Relaxed structures: TiTaAlC

In TiTaAlC, one Ti atom in 8 was replaced by Mo or Hf. All runs used one cell of 32 atoms, in which the atoms and the lattice relaxed.

TiTaAlC (P-3m1), relaxed in r2SCAN (VASP):
{"group": "P-3m1", "cell": {"a": 3.068, "c": 13.837}, "sites": [["Al", "2d", "1/3", "2/3", 0.2462], ["C", "1a", 0, 0, 0], ["C", "1b", 0, 0, 0.5], ["Ta", "2d", "1/3", "2/3", 0.5912], ["Ti", "2d", "1/3", "2/3", 0.917]]}

Mo substituting for Ti in TiTaAlC (P-3m1), 1 in 8, relaxed in r2SCAN (VASP):
{"group": "P3m1", "cell": {"a": 6.125, "c": 13.793}, "sites": [["Al", "1a", 0, 0, 0.2463], ["Al", "1b", "1/3", "2/3", 0.753], ["Al", "3d", 0.0001, 0.5, 0.2463], ["Al", "3d", 0.3311, 0.1655, 0.7553], ["C", "1c", "2/3", "1/3", 0.5003], ["C", "1c", "2/3", "1/3", 0], ["C", "3d", 0.1668, 0.3337, 0.5003], ["C", "3d", 0.1669, 0.3338, 0.9998], ["Mo", "1a", 0, 0, 0.9158], ["Ta", "1a", 0, 0, 0.591], ["Ta", "1b", "1/3", "2/3", 0.4088], ["Ta", "3d", 0.3335, 0.1668, 0.4084], ["Ta", "3d", 0.5001, 0.0003, 0.5926], ["Ti", "1b", "1/3", "2/3", 0.0822], ["Ti", "3d", 0.3331, 0.1665, 0.0833], ["Ti", "3d", 0.5003, 0.0006, 0.9149]]}

Mo substituting for Ti in TiTaAlC (P-3m1), 1 in 8, relaxed in PBEsol (VASP):
{"group": "P3m1", "cell": {"a": 6.099, "c": 13.722}, "sites": [["Al", "1a", 0, 0, 0.2456], ["Al", "1b", "1/3", "2/3", 0.7537], ["Al", "3d", 0.3312, 0.1656, 0.7557], ["Al", "3d", 0.5001, 0.0001, 0.2457], ["C", "1c", "2/3", "1/3", 0.5004], ["C", "1c", "2/3", "1/3", 0.9999], ["C", "3d", 0.1668, 0.3337, 0.5003], ["C", "3d", 0.1669, 0.3337, 0.9998], ["Mo", "1a", 0, 0, 0.9165], ["Ta", "1a", 0, 0, 0.5907], ["Ta", "1b", "1/3", "2/3", 0.4092], ["Ta", "3d", 0.3335, 0.1668, 0.409], ["Ta", "3d", 0.5001, 0.0002, 0.5921], ["Ti", "1b", "1/3", "2/3", 0.0816], ["Ti", "3d", 0.3333, 0.1666, 0.0828], ["Ti", "3d", 0.5004, 0.0009, 0.9154]]}

Hf substituting for Ti in TiTaAlC (P-3m1), 1 in 8, relaxed in r2SCAN (VASP):
{"group": "P3m1", "cell": {"a": 6.161, "c": 13.88}, "sites": [["Al", "1a", 0, 0, 0.2467], ["Al", "1b", "1/3", "2/3", 0.7537], ["Al", "3d", 0.3448, 0.1724, 0.7507], ["Al", "3d", 0.5005, 0.0009, 0.247], ["C", "1c", "2/3", "1/3", 0.0013], ["C", "1c", "2/3", "1/3", 0.4992], ["C", "3d", 0.1663, 0.3327, 0.4993], ["C", "3d", 0.1689, 0.3377, 0.0028], ["Hf", "1a", 0, 0, 0.9113], ["Ta", "1a", 0, 0, 0.5912], ["Ta", "1b", "1/3", "2/3", 0.4086], ["Ta", "3d", 0.0005, 0.5002, 0.5894], ["Ta", "3d", 0.333, 0.1665, 0.4089], ["Ti", "1b", "1/3", "2/3", 0.0852], ["Ti", "3d", 0.3343, 0.1672, 0.0844], ["Ti", "3d", 0.5, 0, 0.9185]]}

Hf substituting for Ti in TiTaAlC (P-3m1), 1 in 8, relaxed in PBEsol (VASP):
{"group": "P3m1", "cell": {"a": 6.137, "c": 13.804}, "sites": [["Al", "1a", 0, 0, 0.246], ["Al", "1b", "1/3", "2/3", 0.7544], ["Al", "3d", 0.3445, 0.1722, 0.7512], ["Al", "3d", 0.5005, 0.001, 0.2463], ["C", "1c", "2/3", "1/3", 0.0012], ["C", "1c", "2/3", "1/3", 0.4991], ["C", "3d", 0.1664, 0.3327, 0.4993], ["C", "3d", 0.169, 0.338, 0.003], ["Hf", "1a", 0, 0, 0.9118], ["Ta", "1a", 0, 0, 0.5904], ["Ta", "1b", "1/3", "2/3", 0.4091], ["Ta", "3d", 0.0004, 0.5002, 0.5888], ["Ta", "3d", 0.333, 0.1665, 0.4094], ["Ti", "1b", "1/3", "2/3", 0.0849], ["Ti", "3d", 0.0001, 0.5001, 0.9192], ["Ti", "3d", 0.3345, 0.1673, 0.0838]]}
